GaBiS2 (P2/c)

GaBiS2 was modelled from AlBiS2 (P2/c) by replacing Al by Ga.

How was it computed?
r2SCAN: meta-GGA DFT (our DFT code), gave the structure
PBEsol: plane-wave DFT (our DFT code), relaxed for itself
PET-OMat-S: machine-learned potential, relaxed for itself

Computing times, on virtual CPUs of a shared AMD EPYC server
Method | k-points | One run
r2SCAN (our DFT code) | 5×11×7 | 91 s on 1 CPU
r2SCAN (GPAW) | 5×11×7 | not given
PBEsol (our DFT code) | 5×11×7 | 59 s on 1 CPU
SCAN (VASP) | 5×11×7 | not given
OFR2 (VASP) | 5×11×7 | not given
HSE06 (our DFT code) | 4×9×6 | 73 s on 6 CPUs
PET-OMat-S | n/a | under 1 s on 1 CPU
One run is the wall time to compute the 8-atom cell from scratch, at fixed geometry with those k-points, plus any analysis of its bands, orbitals and charges, which differs between methods.

The formation energy's elemental references include the S8 molecule. The density of states is a broadened average over interpolated bands, and can be 20% or more from the value at the Fermi level itself.

Where are the atoms?
Monoclinic, P2/c (No. 13), with a = 8.477 Å, b = 3.566 Å, c = 6.174 Å, β = 103.8°
Ga 2f (1/2, 0.248, 3/4)
S 4g (0.338, 0.247, 0.363)
Bi 2e (0, 0.206, 1/4)

What is known of its stability?
At 0 K, PBEsol finds no imaginary vibration at the zone centre, though PET-OMat-S finds a vibration that is very soft or unstable.

What does the calculation predict?
Formation energy (eV/atom): r2SCAN gives −0.527, PBEsol gives −0.479, PET-OMat-S gives −0.391
Volume per atom (Å³): r2SCAN gives 22.65, PBEsol gives 22.18, PET-OMat-S gives 23.34
Bulk modulus (GPa): PBEsol gives 73, PET-OMat-S gives 65
Density of states at E_F (states/eV per atom): r2SCAN gives 0.11, PBEsol gives 0.12
Shear modulus (GPa): PBEsol gives 21, PET-OMat-S gives 21
Debye temperature from elasticity (K): PBEsol gives 217, PET-OMat-S gives 218
Highest phonon at Γ (cm⁻¹): PBEsol gives 345, PET-OMat-S gives 337

It has no band gap in r2SCAN, and the states at the Fermi level are mainly Bi p. It has none in HSE06 either.